Relaxed structures: Pt3SSe5

One point defect at a time was put into Pt3SSe5: Se-on-S antisite; S-on-Pt antisite (site 1 of 3). The perfect cell has 36 atoms. Its lattice was held, and the atoms relaxed.

A neutral Se-on-S antisite in Pt3SSe5 (P3m1), 36-atom cell, relaxed in PBE+D3(BJ) (VASP):
{"group": "P3m1", "cell": {"a": 7.481, "c": 14.356}, "sites": [["Pt", "1a", 0, 0, 0.3327], ["Pt", "1a", 0, 0, 0.6695], ["Pt", "1a", 0, 0, 0.9944], ["Pt", "3d", 0.0001, 0.5001, 0.3324], ["Pt", "3d", 0.5001, 0.0002, 0.67], ["Pt", "3d", 0.5022, 0.0044, 0.9957], ["S", "3d", 0.3352, 0.1676, 0.9151], ["Se", "1b", "1/3", "2/3", 0.2419], ["Se", "1b", "1/3", "2/3", 0.5799], ["Se", "1b", "1/3", "2/3", 0.9062], ["Se", "1c", "2/3", "1/3", 0.0888], ["Se", "1c", "2/3", "1/3", 0.4227], ["Se", "1c", "2/3", "1/3", 0.7607], ["Se", "3d", 0.1664, 0.3328, 0.7599], ["Se", "3d", 0.1668, 0.3336, 0.4227], ["Se", "3d", 0.1669, 0.3338, 0.083], ["Se", "3d", 0.3331, 0.1665, 0.2424], ["Se", "3d", 0.334, 0.167, 0.5799]]}

A neutral S-on-Pt antisite (site 1 of 3) in Pt3SSe5 (P3m1), 36-atom cell, relaxed in PBE+D3(BJ) (VASP):
{"group": "P3m1", "cell": {"a": 7.481, "c": 14.356}, "sites": [["Pt", "1a", 0, 0, 0.3328], ["Pt", "1a", 0, 0, 0.6714], ["Pt", "3d", 0.0012, 0.5006, 0.6712], ["Pt", "3d", 0.5004, 0.0008, 0.333], ["Pt", "3d", 0.5009, 0.0019, 0.993], ["S", "1a", 0, 0, 0.9927], ["S", "1b", "1/3", "2/3", 0.9123], ["S", "3d", 0.3533, 0.1767, 0.9088], ["Se", "1b", "1/3", "2/3", 0.2392], ["Se", "1b", "1/3", "2/3", 0.58], ["Se", "1c", "2/3", "1/3", 0.0838], ["Se", "1c", "2/3", "1/3", 0.4237], ["Se", "1c", "2/3", "1/3", 0.7634], ["Se", "3d", 0.1669, 0.3338, 0.7616], ["Se", "3d", 0.1672, 0.3345, 0.4228], ["Se", "3d", 0.1694, 0.3387, 0.0851], ["Se", "3d", 0.3342, 0.1671, 0.2428], ["Se", "3d", 0.3346, 0.1673, 0.5819]]}
